Tetragonal ZrVCu2Sn4 from first principles

ZrVCu2Sn4 was built from ZrVCu2Ge4 (P4mm) by replacing Ge by Sn.

The DFT code relaxed the cell in PBEsol, with the DFT code's soft PAW datasets, plane waves to 420 eV, Gaussian smearing of 0.1 eV. A copy was also relaxed with the hybrid HSE06, the machine-learned potential PET-OMat-S and r2SCAN.

Computing times, on virtual CPUs of a shared AMD EPYC server
Method | k-points | One run
PBEsol | 10×10×4 | 79 s on 1 CPU
r2SCAN | 10×10×4 | 72 s on 1 CPU
HSE06 | 8×8×3 | 92 s on 4 CPUs
HSE12s | 8×8×3 | 2.6 min on 4 CPUs
PET-OMat-S | n/a | under 1 s on 1 CPU
One run is the wall time to compute the 8-atom cell from scratch, at fixed geometry with those k-points, plus any analysis of its bands, orbitals and charges, which differs between methods.

HSE06 tends to make a metal's bands too wide and its moments too large, so a GGA is often nearer to measurement. The density of states is a broadened average over interpolated bands, and can be 20% or more from the value at the Fermi level itself.

data_ZrVCu2Sn4
_symmetry_space_group_name_H-M 'P4mm'
_symmetry_Int_Tables_number 99
_cell_length_a 4.05
_cell_length_b 4.05
_cell_length_c 9.006
_cell_angle_alpha 90
_cell_angle_beta 90
_cell_angle_gamma 90
loop_
_atom_site_label
_atom_site_fract_x
_atom_site_fract_y
_atom_site_fract_z
V1 0.5 0.5 0.4742
Cu1 0 0.5 0.7236
Sn1 0 0 0.546
Sn2 0.5 0.5 0.9056
Sn3 0 0.5 0.2433
Zr1 0 0 0.9867

Property | PBEsol | HSE06 | PET-OMat-S | r2SCAN
Formation energy (eV/atom) | −0.139 | −0.104 | −0.083 | −0.065
Volume per atom (Å³) | 18.47 | 18.81 | 19.31 | 18.89
Bulk modulus (GPa) | 108 | n/a | 86 | 105
Density of states at E_F (states/eV per atom) | 0.44 | 0.25 | n/a | 0.35
Shear modulus (GPa) | 46 | n/a | 33 | 44
Debye temperature from elasticity (K) | 296 | n/a | 254 | 291
Highest phonon at Γ (cm⁻¹) | 214 | n/a | 194 | 210

It has no band gap in PBEsol. It has none in HSE06 or HSE12s either.

At 0 K, PBEsol finds no imaginary vibration at the zone centre.